Relaxed structures: Hf2Zr3Se7Te3

In Hf2Zr3Se7Te3, one Se atom in 14 (site 4 of 7) was replaced by P, As or Sb. All runs used one cell of 30 atoms, in which the atoms and the lattice relaxed.

Hf2Zr3Se7Te3 (P1), relaxed in r2SCAN+D3(BJ):
30
Lattice="0 7.6705 0.0005 2.099 -0.0005 -9.0328 -11.8065 -1.9176 0.0354" pbc="T T T"
Zr 2.079 -0.001 -8.952
Zr 2.079 3.835 -8.952
Se -7.941 -0.001 -8.309
Se -7.941 3.835 -8.308
Se -2.386 0 -7.961
Se -2.386 3.835 -7.961
Hf -0.669 1.917 -7.213
Hf -0.669 5.753 -7.212
Se 1.062 0 -6.474
Se 1.062 3.835 -6.474
Se -5.244 1.917 -6.154
Se -5.244 5.752 -6.154
Zr -3.454 0 -5.502
Zr -3.454 3.835 -5.502
Se -1.702 1.918 -4.765
Se -1.702 5.753 -4.765
Se -8.046 0 -4.268
Se -8.046 3.835 -4.268
Zr -6.282 1.917 -3.692
Zr -6.282 5.752 -3.692
Te -4.302 0 -2.745
Te -10.99 1.918 -2.67
Te -4.302 3.835 -2.744
Te -10.99 5.753 -2.67
Hf -9.058 -0.001 -1.776
Hf -9.058 3.834 -1.776
Te -7.14 1.918 -0.889
Te -7.14 5.753 -0.889
Se -1.782 1.918 -0.643
Se -1.782 5.753 -0.643

Hf2Zr3Se7Te3 (P1), relaxed in rVV10:
30
Lattice="0 7.7127 0.0006 2.1537 -0.0007 -9.0667 -11.9011 -1.9282 0.0851" pbc="T T T"
Zr -9.762 1.927 -8.875
Zr -9.762 5.784 -8.875
Se -7.938 -0.001 -8.263
Se -7.938 3.856 -8.263
Se -2.385 -0.001 -8
Se -2.385 3.856 -7.999
Hf -0.641 1.928 -7.221
Hf -0.641 5.784 -7.221
Se 1.125 -0.001 -6.453
Se 1.125 3.856 -6.452
Se -5.283 1.928 -6.194
Se -5.283 5.784 -6.193
Zr -3.461 0 -5.508
Zr -3.461 3.856 -5.507
Se -1.686 1.928 -4.737
Se -1.686 5.784 -4.737
Se -8.125 0 -4.282
Se -8.125 3.856 -4.282
Zr -6.326 1.928 -3.708
Zr -6.326 5.785 -3.708
Te -4.319 0 -2.714
Te -11.091 1.928 -2.651
Te -4.319 3.856 -2.713
Te -11.091 5.784 -2.65
Hf -9.123 0 -1.741
Hf -9.123 3.856 -1.74
Te -7.164 1.928 -0.847
Te -7.164 5.784 -0.847
Se -1.8 1.928 -0.657
Se -1.8 5.785 -0.657

P substituting for Se (site 4 of 7) in Hf2Zr3Se7Te3 (P1), 1 in 14, relaxed in r2SCAN+D3(BJ):
30
Lattice="0 7.618 -0.0008 2.1282 0.0009 -9.012 -11.7617 -1.9045 0.0852" pbc="T T T"
Zr 2.042 3.877 -8.92
Zr 2.041 7.552 -8.921
Se -7.874 0.001 -8.241
Se -7.829 3.81 -8.25
Se -2.364 0.004 -7.943
Se -2.364 3.806 -7.941
Hf -0.589 5.714 -7.261
Hf -0.629 1.907 -7.201
Se 1.089 0.019 -6.424
Se 1.089 3.792 -6.423
Se -5.204 1.905 -6.122
Se -5.208 5.714 -6.132
Zr -3.389 -0.009 -5.493
Zr -3.393 3.819 -5.488
Se -1.666 1.904 -4.732
Se -1.656 5.715 -4.744
Se -8.018 0.004 -4.206
Se -8.019 3.806 -4.223
Zr -6.237 1.898 -3.68
Zr -6.252 5.72 -3.685
Te -4.262 -0.009 -2.702
Te -4.262 3.819 -2.705
Te -10.951 1.906 -2.633
Te -10.95 5.711 -2.634
Hf -9.06 0.001 -1.669
Hf -9.024 3.808 -1.72
Te -7.08 1.904 -0.857
Te -7.079 5.714 -0.86
Se -1.797 1.905 -0.644
P -1.716 5.713 -0.558

P substituting for Se (site 4 of 7) in Hf2Zr3Se7Te3 (P1), 1 in 14, relaxed in rVV10:
30
Lattice="0.0001 7.6996 -0.0006 2.1814 0.0007 -9.0533 -11.854 -1.9251 0.1331" pbc="T T T"
Zr 2.097 3.926 -8.955
Zr 2.095 7.626 -8.956
Se -7.887 0 -8.204
Se -7.838 3.851 -8.216
Se -2.363 0.004 -7.984
Se -2.362 3.847 -7.982
Hf -0.56 5.774 -7.284
Hf -0.598 1.928 -7.222
Se 1.145 0.02 -6.421
Se 1.145 3.832 -6.42
Se -5.237 1.925 -6.155
Se -5.24 5.775 -6.166
Zr -3.395 -0.01 -5.501
Zr -3.403 3.86 -5.494
Se -1.652 1.924 -4.716
Se -1.641 5.776 -4.727
Se -8.082 0.004 -4.219
Se -8.085 3.846 -4.235
Zr -6.277 1.916 -3.684
Zr -6.294 5.783 -3.69
Te -4.277 -0.011 -2.678
Te -4.274 3.86 -2.681
Te -11.043 1.925 -2.615
Te -11.042 5.774 -2.615
Hf -9.086 3.849 -1.688
Hf -9.127 0.001 -1.627
Te -7.114 1.925 -0.816
Te -7.114 5.774 -0.82
Se -1.815 1.925 -0.661
P -1.73 5.774 -0.565

P substituting for Se (site 4 of 7) in Hf2Zr3Se7Te3 (P1), 1 in 14, relaxed in HSE06+D3(BJ):
30
Lattice="0.0004 7.4747 0.0006 2.1657 -0.0006 -8.7164 -11.4771 -1.8693 0.1982" pbc="T T T"
Zr 2.094 3.802 -8.628
Zr 2.094 7.41 -8.629
Se -7.558 -0.002 -7.798
Se -7.511 3.736 -7.804
Se -2.272 0.003 -7.698
Se -2.271 3.733 -7.697
Hf -0.501 5.605 -6.991
Hf -0.537 1.869 -6.934
Se 1.18 0.016 -6.141
Se 1.179 3.72 -6.139
Se -5.063 1.868 -5.925
Se -5.065 5.606 -5.938
Zr -3.266 -0.009 -5.257
Zr -3.271 3.745 -5.252
Se -1.55 1.867 -4.473
Se -1.54 5.606 -4.485
Se -7.828 0.005 -4.064
Se -7.829 3.731 -4.078
Zr -6.053 1.863 -3.487
Zr -6.072 5.612 -3.497
Te -4.097 -0.017 -2.499
Te -10.706 1.87 -2.492
Te -4.095 3.752 -2.501
Te -10.704 5.604 -2.492
Hf -8.783 3.735 -1.576
Hf -8.818 0 -1.531
Te -6.849 1.868 -0.698
Se -1.776 1.869 -0.674
Te -6.849 5.606 -0.703
P -1.705 5.606 -0.599

As substituting for Se (site 4 of 7) in Hf2Zr3Se7Te3 (P1), 1 in 14, relaxed in r2SCAN+D3(BJ):
30
Lattice="0 7.6245 -0.0005 2.1298 0.0006 -9.0046 -11.7856 -1.9062 0.0811" pbc="T T T"
Zr 2.062 3.859 -8.907
Zr 2.061 7.58 -8.908
Se -7.884 0.001 -8.237
Se -7.856 3.813 -8.245
Se -2.37 0.007 -7.931
Se -2.369 3.806 -7.93
Hf -0.634 1.908 -7.189
Hf -0.611 5.718 -7.23
Se 1.085 0.012 -6.421
Se 1.085 3.801 -6.42
Se -5.211 1.906 -6.118
Se -5.213 5.719 -6.124
Zr -3.399 -0.007 -5.481
Zr -3.404 3.82 -5.476
Se -1.672 1.906 -4.723
Se -1.665 5.72 -4.73
Se -8.029 0.002 -4.21
Se -8.03 3.81 -4.222
Zr -6.252 1.9 -3.678
Zr -6.261 5.725 -3.678
Te -4.277 -0.007 -2.698
Te -4.276 3.82 -2.7
Te -10.964 1.906 -2.634
Te -10.963 5.718 -2.635
Hf -9.068 0.001 -1.68
Hf -9.038 3.812 -1.721
Te -7.096 1.907 -0.855
Te -7.096 5.718 -0.857
As -1.78 5.718 -0.667
Se -1.795 1.906 -0.64

As substituting for Se (site 4 of 7) in Hf2Zr3Se7Te3 (P1), 1 in 14, relaxed in rVV10:
30
Lattice="0.0002 7.7061 -0.0004 2.1814 0.0005 -9.0458 -11.8782 -1.9268 0.1272" pbc="T T T"
Zr 2.119 3.904 -8.937
Zr 2.118 7.657 -8.937
Se -7.895 0 -8.202
Se -7.865 3.853 -8.212
Se -2.368 0.006 -7.974
Se -2.367 3.848 -7.971
Hf -0.606 1.929 -7.209
Hf -0.583 5.779 -7.247
Se 1.141 0.013 -6.416
Se 1.141 3.841 -6.415
Se -5.245 1.927 -6.154
Se -5.247 5.78 -6.16
Zr -3.408 -0.008 -5.491
Zr -3.415 3.861 -5.484
Se -1.659 1.925 -4.707
Se -1.651 5.781 -4.712
Se -8.095 0.002 -4.226
Se -8.097 3.851 -4.237
Zr -6.296 1.918 -3.685
Zr -6.304 5.788 -3.685
Te -4.293 -0.007 -2.675
Te -4.291 3.86 -2.678
Te -11.057 1.924 -2.616
Te -11.056 5.781 -2.617
Hf -9.101 3.852 -1.692
Hf -9.135 0 -1.642
Te -7.131 1.928 -0.816
Te -7.131 5.778 -0.818
Se -1.811 1.927 -0.656
As -1.801 5.779 -0.688

As substituting for Se (site 4 of 7) in Hf2Zr3Se7Te3 (P1), 1 in 14, relaxed in HSE06+D3(BJ):
30
Lattice="0.0005 7.4795 0.0009 2.1666 -0.0009 -8.7099 -11.4971 -1.8707 0.1946" pbc="T T T"
Zr 2.115 3.782 -8.612
Zr 2.115 7.436 -8.612
Se -7.561 -0.002 -7.792
Se -7.531 3.738 -7.799
Se -2.275 0.005 -7.689
Se -2.274 3.734 -7.687
Hf -0.52 5.608 -6.958
Hf -0.542 1.87 -6.922
Se 1.177 0.011 -6.135
Se 1.177 3.727 -6.134
Se -5.069 1.869 -5.925
Se -5.07 5.609 -5.933
Zr -3.275 -0.008 -5.249
Zr -3.281 3.746 -5.244
Se -1.556 1.868 -4.464
Se -1.55 5.609 -4.469
Se -7.84 0.002 -4.069
Se -7.841 3.736 -4.079
Zr -6.07 1.864 -3.49
Zr -6.08 5.615 -3.493
Te -4.112 -0.013 -2.497
Te -10.716 1.869 -2.491
Te -4.11 3.75 -2.499
Te -10.715 5.609 -2.49
Hf -8.795 3.738 -1.577
Hf -8.824 -0.001 -1.541
Te -6.862 1.87 -0.698
Se -1.773 1.87 -0.669
Te -6.862 5.608 -0.701
As -1.767 5.61 -0.704

Sb substituting for Se (site 4 of 7) in Hf2Zr3Se7Te3 (P1), 1 in 14, relaxed in r2SCAN+D3(BJ):
30
Lattice="0.0002 7.6439 -0.0005 2.1243 0.0006 -8.9868 -11.8492 -1.9113 0.0578" pbc="T T T"
Zr -9.732 -1.906 -8.795
Zr -9.732 1.907 -8.795
Se -7.907 0.001 -8.23
Se -7.926 3.821 -8.243
Se -2.38 0.009 -7.917
Se -2.38 3.814 -7.915
Hf -0.662 1.912 -7.162
Hf -0.658 5.733 -7.146
Se 1.066 -0.001 -6.405
Se 1.066 3.824 -6.404
Se -5.238 1.912 -6.127
Se -5.239 5.733 -6.124
Zr -3.44 -0.004 -5.473
Zr -3.443 3.826 -5.468
Se -1.703 1.91 -4.709
Se -1.709 5.734 -4.695
Se -8.074 -0.001 -4.233
Se -8.073 3.823 -4.241
Zr -6.307 1.906 -3.691
Zr -6.297 5.738 -3.679
Te -4.328 0.001 -2.707
Te -4.328 3.822 -2.707
Te -11.01 1.909 -2.635
Te -11.009 5.735 -2.636
Hf -9.097 -0.001 -1.719
Hf -9.079 3.821 -1.746
Te -7.147 1.913 -0.868
Te -7.146 5.73 -0.865
Sb -1.907 5.733 -0.908
Se -1.779 1.91 -0.625

Sb substituting for Se (site 4 of 7) in Hf2Zr3Se7Te3 (P1), 1 in 14, relaxed in rVV10:
30
Lattice="0.0002 7.7227 -0.0002 2.1666 0.0003 -9.0296 -11.9503 -1.931 0.0901" pbc="T T T"
Zr -9.778 1.926 -8.786
Zr -9.778 5.797 -8.785
Se -7.928 0 -8.208
Se -7.947 3.86 -8.222
Se -2.385 0.007 -7.967
Se -2.384 3.856 -7.964
Hf -0.646 1.932 -7.184
Hf -0.64 5.791 -7.159
Se 1.114 -0.001 -6.398
Se 1.113 3.862 -6.397
Se -5.284 1.931 -6.178
Se -5.284 5.792 -6.171
Zr -3.462 -0.003 -5.491
Zr -3.469 3.865 -5.484
Se -1.702 1.929 -4.698
Se -1.708 5.794 -4.68
Se -8.153 -0.003 -4.265
Se -8.152 3.865 -4.271
Zr -6.366 1.924 -3.713
Zr -6.351 5.8 -3.695
Te -4.358 0.006 -2.695
Te -4.356 3.856 -2.695
Te -11.114 1.926 -2.63
Te -11.113 5.796 -2.631
Hf -9.169 0 -1.699
Hf -9.15 3.86 -1.73
Sb -1.918 5.792 -0.923
Te -7.189 1.934 -0.841
Te -7.188 5.788 -0.837
Se -1.789 1.93 -0.639

Sb substituting for Se (site 4 of 7) in Hf2Zr3Se7Te3 (P1), 1 in 14, relaxed in HSE06+D3(BJ):
30
Lattice="0.0006 7.4944 0.0005 2.1578 -0.0005 -8.6919 -11.5601 -1.8745 0.1683" pbc="T T T"
Zr -9.392 1.867 -8.388
Zr -9.392 5.626 -8.386
Se -7.582 -0.001 -7.786
Se -7.596 3.744 -7.798
Se -2.288 0.005 -7.679
Se -2.287 3.742 -7.677
Hf -0.573 1.874 -6.897
Hf -0.568 5.619 -6.875
Se 1.155 0.001 -6.114
Se 1.155 3.745 -6.114
Se -5.099 1.874 -5.939
Se -5.098 5.62 -5.937
Zr -3.319 -0.005 -5.247
Zr -3.322 3.75 -5.241
Se -1.592 1.872 -4.453
Se -1.599 5.621 -4.429
Se -7.887 -0.002 -4.097
Se -7.887 3.748 -4.102
Zr -6.133 1.868 -3.511
Zr -6.118 5.626 -3.498
Te -4.166 0 -2.512
Te -10.765 1.868 -2.495
Te -4.165 3.747 -2.511
Te -10.764 5.624 -2.495
Hf -8.854 -0.001 -1.579
Hf -8.837 3.746 -1.604
Sb -1.878 5.621 -0.919
Te -6.911 1.875 -0.716
Se -1.754 1.873 -0.657
Te -6.911 5.617 -0.713
